Relaxed structures: Ti3TaMn2

Films of Ti3TaMn2 were cut with (110) or (101) faces. Each has the bulk's composition, and bare surfaces. Indices refer to the conventional cell of the ordered crystal (P4/mmm). The in-plane lattice was held at the bulk's, and all atoms relaxed.

Ti3TaMn2 (P4/mmm), relaxed in PBEsol:
{"group": "P4/mmm", "cell": {"a": 2.961, "c": 9.689}, "sites": [["Mn", "2h", 0.5, 0.5, 0.1549], ["Ta", "1d", 0.5, 0.5, 0.5], ["Ti", "1a", 0, 0, 0], ["Ti", "2g", 0, 0, 0.2962]]}

The (110) surface of Ti3TaMn2 (P4/mmm), 8.4 Å film, relaxed in r2SCAN:
24
Lattice="9.8182 0 0 0 4.2177 0 0 0 19.2895" pbc="T T F"
Ti 2.868 2.109 6.521
Ti 6.95 2.109 6.521
Mn 1.492 0 6.569
Ta 4.909 0 6.628
Mn 8.326 0 6.569
Ti 0 2.109 6.572
Ta 4.909 2.109 8.523
Ti 0 0 8.602
Ti 2.927 0 8.573
Ti 6.891 0 8.573
Mn 1.533 2.109 8.571
Mn 8.285 2.109 8.571
Mn 1.533 0 10.719
Mn 8.285 0 10.719
Ti 0 2.109 10.687
Ti 2.927 2.109 10.717
Ti 6.891 2.109 10.717
Ta 4.909 0 10.766
Ti 0 0 12.718
Mn 1.492 2.109 12.721
Ta 4.909 2.109 12.662
Mn 8.326 2.109 12.721
Ti 2.868 0 12.768
Ti 6.95 0 12.768

The (110) surface of Ti3TaMn2 (P4/mmm), 8.4 Å film, relaxed in PBEsol:
24
Lattice="9.689 0 0 0 4.1881 0 0 0 19.2895" pbc="T T F"
Ti 2.839 2.094 6.52
Ti 6.85 2.094 6.52
Mn 1.475 0 6.62
Ta 4.844 0 6.615
Mn 8.214 0 6.62
Ti 0 2.094 6.585
Ta 4.844 2.094 8.514
Ti 0 0 8.615
Ti 2.929 0 8.579
Ti 6.76 0 8.579
Mn 1.53 2.094 8.576
Mn 8.159 2.094 8.576
Mn 1.53 0 10.714
Mn 8.159 0 10.714
Ti 0 2.094 10.674
Ti 2.929 2.094 10.711
Ti 6.76 2.094 10.711
Ta 4.844 0 10.775
Ti 0 0 12.705
Mn 1.475 2.094 12.669
Ta 4.844 2.094 12.674
Mn 8.214 2.094 12.669
Ti 2.839 0 12.77
Ti 6.85 0 12.77

The (101) surface of Ti3TaMn2 (P4/mmm), 11.3 Å film, spin-polarized, relaxed in r2SCAN:
24
Lattice="10.2611 0 0 0 2.9824 0 0 0 23.4581" pbc="T T F"
Mn 1.398 1.491 6.206
Ti 6.564 0 6.722
Ti 9.403 0 7.513
Ta 4.232 1.491 7.547
Ti 1.913 0 8.336
Mn 7.443 1.491 8.343
Mn 0.066 1.491 9.208
Ti 5.69 0 9.483
Ti 8.459 0 10.32
Ta 3.377 1.491 10.326
Ti 0.971 0 11.118
Mn 6.609 1.491 11.308
Mn 9.499 1.491 12.15
Ti 4.875 0 12.34
Ti 7.649 0 13.138
Ta 2.469 1.491 13.132
Ti 0.156 0 13.975
Mn 5.78 1.491 14.25
Ti 3.933 0 15.122
Mn 8.664 1.491 15.115
Ti 6.705 0 15.945
Ta 1.614 1.491 15.911
Ti 9.544 0 16.736
Mn 4.448 1.491 17.252

The (101) surface of Ti3TaMn2 (P4/mmm), 11.3 Å film, spin-polarized, relaxed in PBEsol:
24
Lattice="10.1315 0 0 0 2.9614 0 0 0 23.4581" pbc="T T F"
Mn 1.265 1.481 6.57
Ti 6.51 0 6.75
Ti 9.342 0 7.502
Ta 4.224 1.481 7.503
Ti 2.003 0 8.407
Mn 7.322 1.481 8.37
Mn 0.087 1.481 9.222
Ti 5.575 0 9.466
Ti 8.343 0 10.31
Ta 3.335 1.481 10.373
Ti 0.952 0 11.131
Mn 6.526 1.481 11.308
Mn 9.378 1.481 12.15
Ti 4.821 0 12.327
Ti 7.561 0 13.148
Ta 2.438 1.481 13.085
Ti 0.198 0 13.992
Mn 5.685 1.481 14.236
Ti 3.77 0 15.051
Mn 8.582 1.481 15.088
Ti 6.562 0 15.956
Ta 1.549 1.481 15.955
Ti 9.394 0 16.708
Mn 4.507 1.481 16.889
